Relaxed structures: Ag2CO3

A uniaxial stress strained Ag2CO3 along [010]. Positive strain is tensile. The atoms and the rest of the lattice relaxed, so that the only stress is the imposed one.

Ag2CO3 (P21/m), relaxed in WC (SIESTA):
{"group": "P2_1/m", "cell": {"a": 3.081, "b": 9.63, "c": 4.896, "beta": 91.69}, "sites": [["Ag", "4f", 0.2348, 0.5725, 0.1999], ["C", "2e", 0.2221, 0.25, 0.2797], ["O", "2e", 0.0605, 0.25, 0.0269], ["O", "4f", 0.3037, 0.133, 0.404]]}

Ag2CO3 (P21/m), -0.8% uniaxial strain along [010], relaxed in r2SCAN (VASP):
{"group": "P2_1/m", "cell": {"a": 3.175, "b": 9.581, "c": 4.934, "beta": 93.56}, "sites": [["Ag", "4f", 0.2361, 0.5723, 0.1998], ["C", "2e", 0.2029, 0.25, 0.2877], ["O", "2e", 0.0247, 0.25, 0.0429], ["O", "4f", 0.291, 0.1337, 0.4088]]}

Ag2CO3 (P21/m), -0.8% uniaxial strain along [010], relaxed in PBEsol (GPAW):
{"group": "P2_1/m", "cell": {"a": 3.133, "b": 9.513, "c": 4.983, "beta": 95.65}, "sites": [["Ag", "4f", 0.2459, 0.57, 0.1974], ["C", "2e", 0.1835, 0.25, 0.2876], ["O", "2e", 0.0138, 0.75, 0.9555], ["O", "4f", 0.2795, 0.1329, 0.408]]}

Ag2CO3 (P21/m), -0.8% uniaxial strain along [010], relaxed in WC (SIESTA):
{"group": "P2_1/m", "cell": {"a": 3.082, "b": 9.552, "c": 4.922, "beta": 91.55}, "sites": [["Ag", "4f", 0.2346, 0.5734, 0.1988], ["C", "2e", 0.2247, 0.25, 0.2823], ["O", "2e", 0.0672, 0.25, 0.0299], ["O", "4f", 0.3046, 0.1321, 0.4061]]}

Ag2CO3 (P21/m), -1.6% uniaxial strain along [010], relaxed in r2SCAN (VASP):
{"group": "P2_1/m", "cell": {"a": 3.178, "b": 9.504, "c": 4.961, "beta": 93.51}, "sites": [["Ag", "4f", 0.2361, 0.5731, 0.1987], ["C", "2e", 0.2042, 0.25, 0.2906], ["O", "2e", 0.0277, 0.25, 0.0466], ["O", "4f", 0.2914, 0.1328, 0.4111]]}

Ag2CO3 (P21/m), -1.6% uniaxial strain along [010], relaxed in PBEsol (GPAW):
{"group": "P2_1/m", "cell": {"a": 3.135, "b": 9.436, "c": 5.013, "beta": 95.71}, "sites": [["Ag", "4f", 0.2463, 0.5707, 0.1963], ["C", "2e", 0.183, 0.25, 0.2907], ["O", "2e", 0.0144, 0.75, 0.951], ["O", "4f", 0.2788, 0.132, 0.4104]]}

Ag2CO3 (P21/m), -1.6% uniaxial strain along [010], relaxed in WC (SIESTA):
{"group": "P2_1/m", "cell": {"a": 3.084, "b": 9.475, "c": 4.945, "beta": 91.37}, "sites": [["Ag", "4f", 0.2341, 0.5742, 0.1977], ["C", "2e", 0.2274, 0.25, 0.2847], ["O", "2e", 0.0739, 0.25, 0.0328], ["O", "4f", 0.3056, 0.1312, 0.4081]]}

Ag2CO3 (P21/m), -2.4% uniaxial strain along [010], relaxed in r2SCAN (VASP):
{"group": "P2_1/m", "cell": {"a": 3.18, "b": 9.426, "c": 4.987, "beta": 93.46}, "sites": [["Ag", "4f", 0.2361, 0.5739, 0.1976], ["C", "2e", 0.2053, 0.25, 0.2933], ["O", "2e", 0.0307, 0.25, 0.0502], ["O", "4f", 0.2918, 0.1319, 0.4133]]}

Ag2CO3 (P21/m), -2.4% uniaxial strain along [010], relaxed in PBEsol (GPAW):
{"group": "P2_1/m", "cell": {"a": 3.136, "b": 9.359, "c": 5.043, "beta": 95.79}, "sites": [["Ag", "4f", 0.2468, 0.5715, 0.1953], ["C", "2e", 0.1821, 0.25, 0.2939], ["O", "2e", 0.0155, 0.75, 0.9465], ["O", "4f", 0.2778, 0.1311, 0.4128]]}

Ag2CO3 (P21/m), -2.4% uniaxial strain along [010], relaxed in WC (SIESTA):
{"group": "P2_1/m", "cell": {"a": 3.086, "b": 9.398, "c": 4.97, "beta": 91.26}, "sites": [["Ag", "4f", 0.2339, 0.5751, 0.1966], ["C", "2e", 0.2296, 0.25, 0.2872], ["O", "2e", 0.0796, 0.25, 0.0357], ["O", "4f", 0.3062, 0.1303, 0.4101]]}

Ag2CO3 (P21/m), -2.4% uniaxial strain along [010], other dimensions held, relaxed in r2SCAN (VASP):
{"group": "P2_1/m", "cell": {"a": 3.174, "b": 9.426, "c": 4.906, "beta": 93.59}, "sites": [["Ag", "4f", 0.2404, 0.5736, 0.1965], ["C", "2e", 0.2085, 0.25, 0.2943], ["O", "2e", 0.0336, 0.25, 0.0474], ["O", "4f", 0.2948, 0.1319, 0.4158]]}

Ag2CO3 (P21/m), -2.4% uniaxial strain along [010], other dimensions held, relaxed in PBEsol (GPAW):
{"group": "P2_1/m", "cell": {"a": 3.131, "b": 9.359, "c": 4.952, "beta": 95.61}, "sites": [["Ag", "4f", 0.2504, 0.5712, 0.1948], ["C", "2e", 0.1787, 0.25, 0.2972], ["O", "2e", 0.0191, 0.75, 0.9463], ["O", "4f", 0.2743, 0.131, 0.4177]]}

Ag2CO3 (P21/m), -2.4% uniaxial strain along [010], other dimensions held, relaxed in WC (SIESTA):
{"group": "P2_1/m", "cell": {"a": 3.079, "b": 9.398, "c": 4.898, "beta": 91.68}, "sites": [["Ag", "4f", 0.238, 0.575, 0.1959], ["C", "2e", 0.2309, 0.25, 0.2879], ["O", "2e", 0.0805, 0.25, 0.0328], ["O", "4f", 0.3074, 0.1304, 0.4123]]}
